Relaxed structures: VFeCoAg

In VFeCoAg, every Ag atom was replaced by Ni or Rh. Each began in the structure of VFeCoAg, and the atoms and the lattice relaxed within its symmetry.

VFeCoAg (Pmmm), spin-polarized, relaxed in LDA (GPAW) (doubtful):
{"group": "Pmmm", "cell": {"a": 3.391, "b": 3.695, "c": 3.794}, "sites": [["Ag", "1g", 0, 0.5, 0.5], ["Co", "1d", 0.5, 0, 0.5], ["Fe", "1f", 0.5, 0.5, 0], ["V", "1a", 0, 0, 0]]}

VFeCoNi (Pmmm), spin-polarized, relaxed in LDA (GPAW):
{"group": "Pmmm", "cell": {"a": 3.401, "b": 3.467, "c": 3.513}, "sites": [["Co", "1d", 0.5, 0, 0.5], ["Fe", "1f", 0.5, 0.5, 0], ["Ni", "1g", 0, 0.5, 0.5], ["V", "1a", 0, 0, 0]]}

VFeCoNi (Pmmm), held on the lattice of VFeCoAg, spin-polarized, relaxed in PBEsol (VASP) (doubtful):
{"group": "Pmmm", "cell": {"a": 3.446, "b": 3.743, "c": 3.835}, "sites": [["Co", "1d", 0.5, 0, 0.5], ["Fe", "1f", 0.5, 0.5, 0], ["Ni", "1g", 0, 0.5, 0.5], ["V", "1a", 0, 0, 0]]}

VFeCoNi (Pmmm), held on the lattice of VFeCoAg, spin-polarized, relaxed in r2SCAN (our DFT code) (doubtful):
{"group": "Pmmm", "cell": {"a": 3.719, "b": 3.793, "c": 3.859}, "sites": [["Co", "1g", 0, 0.5, 0.5], ["Fe", "1f", 0.5, 0.5, 0], ["Ni", "1d", 0.5, 0, 0.5], ["V", "1a", 0, 0, 0]]}
